Relaxed structures: TaSi2

A uniaxial stress strained TaSi2 along [1-100]. Positive strain is tensile. The atoms and the rest of the lattice relaxed, so that the only stress is the imposed one.

TaSi2 (P6422), -3% uniaxial strain along [1-100], relaxed in r2SCAN (VASP):
{"group": "C222", "cell": {"a": 4.807, "b": 8.036, "c": 6.586}, "sites": [["Si", "4g", 0, 0.1589, 0], ["Si", "8l", 0.2369, 0.0804, 0.3324], ["Ta", "2b", 0, 0.5, 0], ["Ta", "4k", 0.25, 0.25, 0.6678]]}

TaSi2 (P6422), -3% uniaxial strain along [1-100], relaxed in PBEsol (VASP):
{"group": "C222", "cell": {"a": 4.79, "b": 8.006, "c": 6.586}, "sites": [["Si", "4g", 0, 0.1597, 0], ["Si", "8l", 0.2384, 0.0808, 0.3324], ["Ta", "2b", 0, 0.5, 0], ["Ta", "4k", 0.25, 0.25, 0.6678]]}

TaSi2 (P6422), -1.5% uniaxial strain along [1-100], relaxed in r2SCAN (VASP):
{"group": "C222", "cell": {"a": 4.795, "b": 8.16, "c": 6.57}, "sites": [["Si", "4g", 0, 0.1586, 0], ["Si", "8l", 0.2371, 0.0797, 0.333], ["Ta", "2b", 0, 0.5, 0], ["Ta", "4k", 0.25, 0.25, 0.6673]]}

TaSi2 (P6422), -1.5% uniaxial strain along [1-100], relaxed in PBEsol (VASP):
{"group": "C222", "cell": {"a": 4.778, "b": 8.129, "c": 6.57}, "sites": [["Si", "4g", 0, 0.1595, 0], ["Si", "8l", 0.2386, 0.0802, 0.3329], ["Ta", "2b", 0, 0.5, 0], ["Ta", "4k", 0.25, 0.25, 0.6673]]}

TaSi2 (P6422), +1.5% uniaxial strain along [1-100], relaxed in r2SCAN (VASP):
{"group": "C222", "cell": {"a": 4.772, "b": 8.409, "c": 6.542}, "sites": [["Si", "4g", 0, 0.1578, 0], ["Si", "8l", 0.2376, 0.0787, 0.3336], ["Ta", "2b", 0, 0.5, 0], ["Ta", "4k", 0.25, 0.25, 0.666]]}

TaSi2 (P6422), +1.5% uniaxial strain along [1-100], relaxed in PBEsol (VASP):
{"group": "C222", "cell": {"a": 4.752, "b": 8.377, "c": 6.541}, "sites": [["Si", "4g", 0, 0.1589, 0], ["Si", "8l", 0.239, 0.0792, 0.3336], ["Ta", "2b", 0, 0.5, 0], ["Ta", "4k", 0.25, 0.25, 0.666]]}

TaSi2 (P6422), +3% uniaxial strain along [1-100], relaxed in r2SCAN (VASP):
{"group": "C222", "cell": {"a": 4.76, "b": 8.533, "c": 6.528}, "sites": [["Si", "4g", 0, 0.1573, 0], ["Si", "8l", 0.2379, 0.0784, 0.3338], ["Ta", "2b", 0, 0.5, 0], ["Ta", "4k", 0.25, 0.25, 0.6653]]}

TaSi2 (P6422), +3% uniaxial strain along [1-100], relaxed in PBEsol (VASP):
{"group": "C222", "cell": {"a": 4.739, "b": 8.501, "c": 6.528}, "sites": [["Si", "4g", 0, 0.1585, 0], ["Si", "8l", 0.2393, 0.0789, 0.3339], ["Ta", "2b", 0, 0.5, 0], ["Ta", "4k", 0.25, 0.25, 0.6652]]}

TaSi2 (P6422), +3% uniaxial strain along [1-100], relaxed in SCAN (VASP):
{"group": "C222", "cell": {"a": 4.741, "b": 8.504, "c": 6.497}, "sites": [["Si", "4g", 0, 0.158, 0], ["Si", "8l", 0.2383, 0.0786, 0.3337], ["Ta", "2b", 0, 0.5, 0], ["Ta", "4k", 0.25, 0.25, 0.665]]}

TaSi2 (P6422), +3% uniaxial strain along [1-100], other dimensions held, relaxed in r2SCAN (VASP):
{"group": "C222", "cell": {"a": 4.783, "b": 8.533, "c": 6.556}, "sites": [["Si", "4g", 0, 0.1573, 0], ["Si", "8l", 0.2378, 0.0785, 0.3337], ["Ta", "2b", 0, 0.5, 0], ["Ta", "4k", 0.25, 0.25, 0.6655]]}

TaSi2 (P6422), +3% uniaxial strain along [1-100], other dimensions held, relaxed in PBEsol (VASP):
{"group": "C222", "cell": {"a": 4.765, "b": 8.501, "c": 6.555}, "sites": [["Si", "4g", 0, 0.1585, 0], ["Si", "8l", 0.2392, 0.079, 0.3338], ["Ta", "2b", 0, 0.5, 0], ["Ta", "4k", 0.25, 0.25, 0.6654]]}
